Relaxed structures: CsNaZn2P2

In CsNaZn2P2, every Na atom was replaced by K or Rb. Each began in the structure of CsNaZn2P2, and the atoms and the lattice relaxed within its symmetry.

CsNaZn2P2 (P-3m1), relaxed in PBEsol (VASP):
{"group": "P-3m1", "cell": {"a": 4.036, "c": 9.942}, "sites": [["Cs", "1a", 0, 0, 0], ["Na", "1b", 0, 0, 0.5], ["P", "2d", "1/3", "2/3", 0.7145], ["Zn", "2d", "1/3", "2/3", 0.293]]}

CsNaZn2P2 (P-3m1), relaxed in vdW-DF3-opt2 (Quantum ESPRESSO):
{"group": "P-3m1", "cell": {"a": 4.06, "c": 9.906}, "sites": [["Cs", "1a", 0, 0, 0], ["Na", "1b", 0, 0, 0.5], ["P", "2d", "1/3", "2/3", 0.7137], ["Zn", "2d", "1/3", "2/3", 0.295]]}

CsRbZn2P2 (P-3m1), relaxed in PBEsol (VASP):
{"group": "P-3m1", "cell": {"a": 4.067, "c": 11.082}, "sites": [["Cs", "1a", 0, 0, 0], ["P", "2d", "1/3", "2/3", 0.7418], ["Rb", "1b", 0, 0, 0.5], ["Zn", "2d", "1/3", "2/3", 0.2585]]}

CsRbZn2P2 (P-3m1), relaxed in vdW-DF3-opt2 (Quantum ESPRESSO):
{"group": "P-3m1", "cell": {"a": 4.092, "c": 11.056}, "sites": [["Cs", "1a", 0, 0, 0], ["P", "2d", "1/3", "2/3", 0.7411], ["Rb", "1b", 0, 0, 0.5], ["Zn", "2d", "1/3", "2/3", 0.2594]]}
